Crystal record: Sn2ZnSeTe2 (P3m1)

Sn2ZnSeTe2 was built from Sn2GeSeTe2 (P3m1; itself made from Sn2GeTe3 by substitution) by replacing Ge by Zn.

The geometry is from PBE (our DFT code, 420 eV cutoff) under symmetry constraints. Single-point runs followed with the hybrid HSE06 (our DFT code) and rSCAN (VASP). Values from the machine-learned potential PET-OMat-S follow a separate relaxation.

Computing times, on virtual CPUs of a shared Intel Xeon (Granite Rapids) server
Method | k-points | One run
PBE (our DFT code) | 10×10×4 | 2 min on 1 CPU
rSCAN (VASP) | 10×10×4 | not given
HSE06 (our DFT code) | 6×6×2 | 2.8 min on 2 CPUs
PET-OMat-S | n/a | under 1 s on 1 CPU
One run is the wall time to compute the 6-atom cell from scratch, at fixed geometry with those k-points, plus any analysis of its bands, orbitals and charges, which differs between methods.

A machine-learned potential finds that this structure, once disturbed, distorts and gains at least 81 meV per atom. The HSE06 k-mesh misses a band edge, which was reached by a step of 0.13 eV along the PBE bands. Spin-orbit coupling is left out of the properties listed below, though the crystal holds Te.

{"space_group": "P3m1 (No. 156)", "abc_angstrom": [4.326, 4.326, 11.384], "angles": [90, 90, 120], "sites": [["Zn", "1a", 0, 0, 0.4652], ["Se", "1c", 0.6667, 0.3333, 0.6772], ["Sn", "1b", 0.3333, 0.6667, 0.799], ["Sn", "1c", 0.6667, 0.3333, 0.1585], ["Te", "1b", 0.3333, 0.6667, 0.3888], ["Te", "1a", 0, 0, 0.0113]]}

Zn has 3 Te at 2.64 Å.

Band gap (eV): PBE gives 0.24, HSE06 gives 0.53, rSCAN gives 0.37
Formation energy (eV/atom): PBE gives −0.287, PET-OMat-S gives −0.298
Volume per atom (Å³): PBE gives 30.74, PET-OMat-S gives 29.83
Highest TO phonon at Γ (cm⁻¹): PBE gives 173, PET-OMat-S gives 155

AM05 in the program VASP disagrees on the volume per atom, giving 27.37 Å³.

At 0 K, PBE finds it unstable against strain.